Relaxed structures: BaPbSSe

Films of BaPbSSe with (11-20) faces were cut to different thicknesses. Each has the bulk's composition, and bare surfaces. The in-plane lattice was held at the bulk's, and all atoms relaxed.

The (11-20) surface of BaPbSSe (R3m), 4.5 Å film, relaxed in PBE (GPAW):
8
Lattice="7.7367 0.0052 0 -2.6141 7.3298 0 0 0 15.2511" pbc="T T F"
Se 1.189 1.741 6.585
Ba 1.312 7.283 6.563
Pb 6.395 3.712 6.791
S 3.91 5.601 6.841
S 5.217 1.937 8.41
Pb 7.702 0.047 8.46
Ba 2.619 3.618 8.689
Se -0.118 5.406 8.666

The (11-20) surface of BaPbSSe (R3m), 6.8 Å film, relaxed in PBE (GPAW):
12
Lattice="7.7367 0.0052 0 -2.6141 7.3298 0 0 0 17.5023" pbc="T T F"
Se 1.255 2.022 6.376
Ba 1.219 7.305 6.511
Pb -1.051 3.342 6.739
S 3.725 5.808 6.685
S 5.216 1.772 8.751
Ba 2.739 3.781 8.751
Se -0.181 5.338 8.751
Pb 4.875 7.158 8.751
Pb -1.051 3.342 10.763
S 3.725 5.808 10.817
Ba 1.219 7.305 10.991
Se 1.255 2.022 11.126

The (11-20) surface of BaPbSSe (R3m), 9.0 Å film, relaxed in PBE (GPAW):
16
Lattice="7.7367 0.0052 0 -2.6141 7.3298 0 0 0 19.7534" pbc="T T F"
Ba 3.954 0.003 6.362
Se 1.158 1.816 6.505
S 3.863 5.611 6.658
Pb 6.452 3.581 6.797
Pb 5.077 7.319 8.379
S 5.162 1.818 8.474
Se -0.083 5.503 8.527
Ba 2.644 3.693 8.698
Ba 3.951 0.028 11.056
Se 1.224 1.838 11.226
S 3.855 5.483 11.279
Pb 6.384 3.654 11.375
Pb 5.145 7.246 12.956
S 5.17 1.946 13.096
Se -0.149 5.481 13.248
Ba 2.647 3.668 13.391
